Relaxed structures: GeSSe

In GeSSe, a fraction x of the Ge atoms was replaced by Si. Every composition used one cell of 12 atoms with 4 of these sites, and the atoms and the lattice relaxed.

SiGeS2Se2 (P1), relaxed in LDA (GPAW):
12
Lattice="-2.7617 2.7622 -4.5422 2.7734 -2.7719 -4.556 -5.5283 -5.5273 0.0014" pbc="T T T"
Se -1.324 0.061 -6.858
Se -4.182 -2.832 -6.768
Si -2.761 -4.178 -5.63
Se -4.106 -0.05 -4.652
S -1.437 -2.864 -4.61
Se -6.939 -2.713 -4.569
S -4.07 -5.432 -4.5
Ge -0.009 -4.162 -3.465
Ge -5.508 -4.136 -3.363
S -1.292 -0.047 -2.267
S -4.249 -2.737 -2.146
Si 0.005 -1.359 -1.197

SiSSe (Pc), relaxed in LDA (GPAW):
{"group": "Pc", "cell": {"a": 5.894, "b": 7.829, "c": 5.915, "beta": 96.8}, "sites": [["S", "2a", 0.6233, 0.3902, 0.1038], ["S", "2a", 0.6332, 0.1391, 0.6396], ["Se", "2a", 0.1152, 0.1263, 0.1315], ["Se", "2a", 0.1285, 0.3769, 0.625], ["Si", "2a", 0.508, 0.3783, 0.7462], ["Si", "2a", 0.9917, 0.128, 0.7539]]}
